Relaxed structures: Ta3MoS6

The amount of W in Ta3MoS6 was varied, by putting it in place of one Ta atom (site 1 of 3) in cells of 40 and 20 atoms. In each cell the atoms and the lattice relaxed.

W substituting for Ta (site 1 of 3) in Ta3MoS6 (R3), 8.33% W, relaxed in PBEsol (VASP):
{"group": "R3", "cell": {"a": 11.344, "c": 18.37}, "sites": [["Mo", "3a", 0, 0, 0.8341], ["Mo", "9b", 0.1675, 0.3352, 0.1653], ["S", "9b", 0.0005, 0.6702, 0.7505], ["S", "9b", 0.0011, 0.1703, 0.7519], ["S", "9b", 0.0022, 0.3283, 0.2496], ["S", "9b", 0.0025, 0.8308, 0.2483], ["S", "9b", 0.0061, 0.8383, 0.9166], ["S", "9b", 0.0062, 0.1654, 0.4162], ["S", "9b", 0.1668, 0.4984, 0.7494], ["S", "9b", 0.1683, 0.1603, 0.5837], ["Ta", "3a", 0, 0, 0.166], ["Ta", "3a", 0, 0, 0.6688], ["Ta", "9b", 0.0021, 0.501, 0.3327], ["Ta", "9b", 0.0023, 0.5014, 0.1683], ["Ta", "9b", 0.1698, 0.8294, 0.0005], ["W", "3a", 0, 0, 0.332]]}

W substituting for Ta (site 1 of 3) in Ta3MoS6 (R3), 16.7% W, relaxed in PBEsol (VASP):
20
Lattice="0 4.8924 2.8246 0 -4.8924 2.8246 12.2721 3.2616 0" pbc="T T T"
S 10.746 1.649 0.887
S 4.585 1.681 0.988
S 1.521 3.304 1.845
S 1.521 -0.055 1.865
S 7.684 0.026 1.857
S 7.684 3.271 1.918
Ta 6.15 -1.631 2.825
Mo 9.208 -1.631 2.825
Ta 0.022 1.631 2.825
Mo 3.036 1.631 2.825
Ta 9.241 1.631 2.825
W 12.267 1.631 2.825
Ta 3.071 4.892 2.825
Ta 6.116 4.892 2.825
S 4.585 0.015 3.7
S 10.746 -0.056 3.778
S 4.585 3.196 3.787
S 10.746 3.3 3.809
S 7.684 1.596 4.698
S 1.521 1.643 4.764
